Relaxed structures: Sn

Shear strain was applied to pure Sn between [110] and [001]. The strain is the decrease of the right angle between them, in hundredths of a radian. Only the atoms relaxed in the strained cells.

Sn (I41/amd), relaxed in optB86b-vdW (VASP):
{"group": "I4_1/amd", "origin": 2, "cell": {"a": 5.877, "c": 3.209}, "sites": [["Sn", "4a", 0, 0.25, 0.875]]}

Sn (I41/amd), relaxed in revTPSS (VASP):
{"group": "I4_1/amd", "origin": 2, "cell": {"a": 5.807, "c": 3.173}, "sites": [["Sn", "4a", 0, 0.25, 0.875]]}

Sn (I41/amd), relaxed in LDA (SIESTA):
{"group": "I4_1/amd", "origin": 2, "cell": {"a": 5.816, "c": 3.16}, "sites": [["Sn", "4a", 0, 0.25, 0.875]]}

Sn (I41/amd), +2.25% shear strain between [110] and [001], relaxed in r2SCAN (VASP):
{"group": "C2/c", "cell": {"a": 3.216, "b": 8.288, "c": 4.411, "beta": 110.08}, "sites": [["Sn", "4e", 0, 0.3743, 0.75]]}

Sn (I41/amd), +2.25% shear strain between [110] and [001], relaxed in PBEsol (GPAW):
{"group": "C2/c", "cell": {"a": 3.17, "b": 8.207, "c": 4.366, "beta": 109.99}, "sites": [["Sn", "4e", 0, 0.3742, 0.75]]}

Sn (I41/amd), +2.25% shear strain between [110] and [001], relaxed in optB86b-vdW (VASP):
{"group": "C2/c", "cell": {"a": 3.209, "b": 8.311, "c": 4.421, "beta": 109.99}, "sites": [["Sn", "4e", 0, 0.3742, 0.75]]}

Sn (I41/amd), +2.25% shear strain between [110] and [001], relaxed in revTPSS (VASP):
{"group": "C2/c", "cell": {"a": 3.173, "b": 8.212, "c": 4.369, "beta": 110.0}, "sites": [["Sn", "4e", 0, 0.3742, 0.75]]}

Sn (I41/amd), +2.25% shear strain between [110] and [001], relaxed in LDA (SIESTA):
{"group": "C2/c", "cell": {"a": 3.16, "b": 8.225, "c": 4.373, "beta": 109.89}, "sites": [["Sn", "4e", 0, 0.3743, 0.75]]}

Sn (I41/amd), +4.5% shear strain between [110] and [001], relaxed in r2SCAN (VASP):
{"group": "C2/c", "cell": {"a": 3.216, "b": 8.288, "c": 4.378, "beta": 108.95}, "sites": [["Sn", "4e", 0, 0.3735, 0.75]]}

Sn (I41/amd), +4.5% shear strain between [110] and [001], relaxed in PBEsol (GPAW):
{"group": "C2/c", "cell": {"a": 3.171, "b": 8.207, "c": 4.333, "beta": 108.86}, "sites": [["Sn", "4e", 0, 0.3734, 0.75]]}

Sn (I41/amd), +4.5% shear strain between [110] and [001], relaxed in optB86b-vdW (VASP):
{"group": "C2/c", "cell": {"a": 3.21, "b": 8.311, "c": 4.388, "beta": 108.85}, "sites": [["Sn", "4e", 0, 0.3733, 0.75]]}

Sn (I41/amd), +4.5% shear strain between [110] and [001], relaxed in revTPSS (VASP):
{"group": "C2/c", "cell": {"a": 3.174, "b": 8.212, "c": 4.336, "beta": 108.87}, "sites": [["Sn", "4e", 0, 0.3733, 0.75]]}

Sn (I41/amd), +4.5% shear strain between [110] and [001], relaxed in LDA (SIESTA):
{"group": "C2/c", "cell": {"a": 3.161, "b": 8.225, "c": 4.34, "beta": 108.76}, "sites": [["Sn", "4e", 0, 0.3735, 0.75]]}

Sn (I41/amd), +6.75% shear strain between [110] and [001], relaxed in r2SCAN (VASP):
{"group": "C2/c", "cell": {"a": 3.217, "b": 8.288, "c": 4.345, "beta": 107.81}, "sites": [["Sn", "4e", 0, 0.3727, 0.75]]}

Sn (I41/amd), +6.75% shear strain between [110] and [001], relaxed in PBEsol (GPAW):
{"group": "C2/c", "cell": {"a": 3.172, "b": 8.207, "c": 4.301, "beta": 107.72}, "sites": [["Sn", "4e", 0, 0.3726, 0.75]]}

Sn (I41/amd), +6.75% shear strain between [110] and [001], relaxed in optB86b-vdW (VASP):
{"group": "C2/c", "cell": {"a": 3.211, "b": 8.311, "c": 4.355, "beta": 107.71}, "sites": [["Sn", "4e", 0, 0.3725, 0.75]]}

Sn (I41/amd), +6.75% shear strain between [110] and [001], relaxed in revTPSS (VASP):
{"group": "C2/c", "cell": {"a": 3.175, "b": 8.212, "c": 4.304, "beta": 107.73}, "sites": [["Sn", "4e", 0, 0.3725, 0.75]]}

Sn (I41/amd), +6.75% shear strain between [110] and [001], relaxed in LDA (SIESTA):
{"group": "C2/c", "cell": {"a": 3.162, "b": 8.225, "c": 4.307, "beta": 107.61}, "sites": [["Sn", "4e", 0, 0.3727, 0.75]]}
